Relaxed structures: BaCu4As2

Hydrostatic pressure was applied to BaCu4As2. The atoms and the lattice relaxed at each pressure.

BaCu4As2 (Cmmm), at 5 GPa, relaxed in r2SCAN:
{"group": "Cmmm", "cell": {"a": 4.02, "b": 14.902, "c": 4.051}, "sites": [["As", "4j", 0, 0.3841, 0.5], ["Ba", "2a", 0, 0, 0], ["Cu", "4i", 0, 0.3019, 0], ["Cu", "4j", 0, 0.2015, 0.5]]}

BaCu4As2 (Cmmm), at 5 GPa, relaxed in PBEsol:
{"group": "Cmmm", "cell": {"a": 4.018, "b": 14.394, "c": 4.039}, "sites": [["As", "4j", 0, 0.3883, 0.5], ["Ba", "2a", 0, 0, 0], ["Cu", "4i", 0, 0.3027, 0], ["Cu", "4j", 0, 0.1994, 0.5]]}

BaCu4As2 (Cmmm), at 5 GPa, relaxed in HSE06:
{"group": "Cmmm", "cell": {"a": 4.086, "b": 14.511, "c": 4.154}, "sites": [["As", "4j", 0, 0.3851, 0.5], ["Ba", "2a", 0, 0, 0], ["Cu", "4i", 0, 0.3054, 0], ["Cu", "4j", 0, 0.2005, 0.5]]}

BaCu4As2 (Cmmm), at 10 GPa, relaxed in r2SCAN:
{"group": "Cmmm", "cell": {"a": 3.979, "b": 14.498, "c": 4.003}, "sites": [["As", "4j", 0, 0.3872, 0.5], ["Ba", "2a", 0, 0, 0], ["Cu", "4i", 0, 0.3023, 0], ["Cu", "4j", 0, 0.2, 0.5]]}

BaCu4As2 (Cmmm), at 10 GPa, relaxed in PBEsol:
{"group": "Cmmm", "cell": {"a": 3.975, "b": 14.054, "c": 3.991}, "sites": [["As", "4j", 0, 0.3914, 0.5], ["Ba", "2a", 0, 0, 0], ["Cu", "4i", 0, 0.3032, 0], ["Cu", "4j", 0, 0.1982, 0.5]]}

BaCu4As2 (Cmmm), at 10 GPa, relaxed in HSE06:
{"group": "Cmmm", "cell": {"a": 4.051, "b": 13.98, "c": 4.106}, "sites": [["As", "4j", 0, 0.3896, 0.5], ["Ba", "2a", 0, 0, 0], ["Cu", "4i", 0, 0.3054, 0], ["Cu", "4j", 0, 0.1984, 0.5]]}

BaCu4As2 (Cmmm), at 15 GPa, relaxed in r2SCAN (doubtful: two programs disagree under PBEsol):
{"group": "Cmmm", "cell": {"a": 3.947, "b": 14.164, "c": 3.965}, "sites": [["As", "4j", 0, 0.3898, 0.5], ["Ba", "2a", 0, 0, 0], ["Cu", "4i", 0, 0.3027, 0], ["Cu", "4j", 0, 0.1989, 0.5]]}

BaCu4As2 (Cmmm), at 15 GPa, relaxed in PBEsol (doubtful: two programs disagree under PBEsol):
{"group": "Cmmm", "cell": {"a": 3.937, "b": 13.789, "c": 3.951}, "sites": [["As", "4j", 0, 0.3937, 0.5], ["Ba", "2a", 0, 0, 0], ["Cu", "4i", 0, 0.3036, 0], ["Cu", "4j", 0, 0.1972, 0.5]]}

BaCu4As2 (Cmmm), at 15 GPa, relaxed in HSE06:
{"group": "Cmmm", "cell": {"a": 4.017, "b": 13.626, "c": 4.064}, "sites": [["As", "4j", 0, 0.3929, 0.5], ["Ba", "2a", 0, 0, 0], ["Cu", "4i", 0, 0.3055, 0], ["Cu", "4j", 0, 0.1971, 0.5]]}

BaCu4As2 (Cmmm), at 20 GPa, relaxed in r2SCAN (doubtful: two programs disagree under PBEsol):
{"group": "Cmmm", "cell": {"a": 3.915, "b": 13.915, "c": 3.93}, "sites": [["As", "4j", 0, 0.3918, 0.5], ["Ba", "2a", 0, 0, 0], ["Cu", "4i", 0, 0.303, 0], ["Cu", "4j", 0, 0.1981, 0.5]]}

BaCu4As2 (Cmmm), at 20 GPa, relaxed in PBEsol (doubtful: two programs disagree under PBEsol):
{"group": "Cmmm", "cell": {"a": 3.917, "b": 13.478, "c": 3.926}, "sites": [["As", "4j", 0, 0.3959, 0.5], ["Ba", "2a", 0, 0, 0], ["Cu", "4i", 0, 0.3039, 0], ["Cu", "4j", 0, 0.1961, 0.5]]}

BaCu4As2 (Cmmm), at 20 GPa, relaxed in HSE06:
{"group": "Cmmm", "cell": {"a": 3.986, "b": 13.385, "c": 4.021}, "sites": [["As", "4j", 0, 0.3952, 0.5], ["Ba", "2a", 0, 0, 0], ["Cu", "4i", 0, 0.3057, 0], ["Cu", "4j", 0, 0.1962, 0.5]]}
